Crystal record: ZrMoN (P31m)

This crystal was built from TiMoN (P31m; itself made from Ta2N by substitution) by replacing Ti by Zr.

Method
The geometry is from r2SCAN (our DFT code, 500 eV cutoff) under symmetry constraints. Values from PBEsol (our DFT code) follow a separate relaxation.

Computing times, on virtual CPUs of a shared Intel Xeon server
Method | k-points | One run
r2SCAN (our DFT code) | 7×7×7 | 2.4 min on 1 CPU
PBEsol (our DFT code) | 7×7×7 | 76 s on 1 CPU
OFR2 (VASP) | 7×7×7 | not given
revTPSS (VASP) | 7×7×7 | not given
HSE06 (our DFT code) | 7×7×7 | 2.7 min on 6 CPUs
HISS (our DFT code) | 7×7×7 | 3.1 min on 6 CPUs
PBEsol+DMFT (w2dynamics) | 8×8×8 | not given
One run is the wall time to compute the 9-atom cell from scratch, at fixed geometry with those k-points, plus any analysis of its bands, orbitals and charges, which differs between methods. DMFT's k-points and times are for primitive cells, which can have fewer atoms, and one run covers its bands and all the iterations of its loop.

The resistivity is only the part that phonons cause in a perfect, ordered crystal, by the Boltzmann equation with harmonic phonons and no thermal expansion. In tests, half of 74 compounds measured 1.1 to 2 times r2SCAN's value, or 1.2 to 2.1 times PBEsol's, in part from their defects. A quarter measured more, carbides often several times as much, and a few about a third less than was computed. The mean over directions is the inverse of the mean conductivity, and is near a polycrystal's value.

Structure
The crystal is trigonal (P31m). Its primitive cell in extended XYZ format, in Å:
9
Lattice="5.338 0 0 -2.669 4.6228 0 0 0 5.0252" pbc="T T T"
N 2.669 1.541 2.4
N 0 3.082 2.4
N 0 0 0.165
Zr 1.781 3.086 3.78
Zr -0.888 1.537 3.78
Zr 1.775 0 3.78
Mo 0.88 1.524 1.265
Mo -1.789 3.098 1.265
Mo 3.578 0 1.265

Properties
Property | Method and value
Formation energy (eV/atom) | r2SCAN gives −0.917, PBEsol gives −0.968
Volume per atom (Å³) | r2SCAN gives 13.78, PBEsol gives 13.47
Resistivity from phonons at 300 K (mean over directions), in μΩ cm | r2SCAN gives 42.7, PBEsol gives 35.6
Bulk modulus (GPa) | PBEsol gives 250

It has no band gap in r2SCAN, and the states at the Fermi level are mainly Mo d and Zr d. It has none in HSE06 or HISS either. Dynamical mean-field theory (PBEsol+DMFT in w2dynamics; U = 3.7 eV and J = 0.53 eV on Mo d; a static U of 6 eV on N p) describes the paramagnet at 600 K. Such results depend on U and J, and some true Mott insulators stay metals. The paramagnet is a Fermi liquid. It has a mass enhancement of 1.1 and no large unscreened d moment.

Stability
At 0 K, r2SCAN finds no imaginary vibration in a supercell of 108 atoms.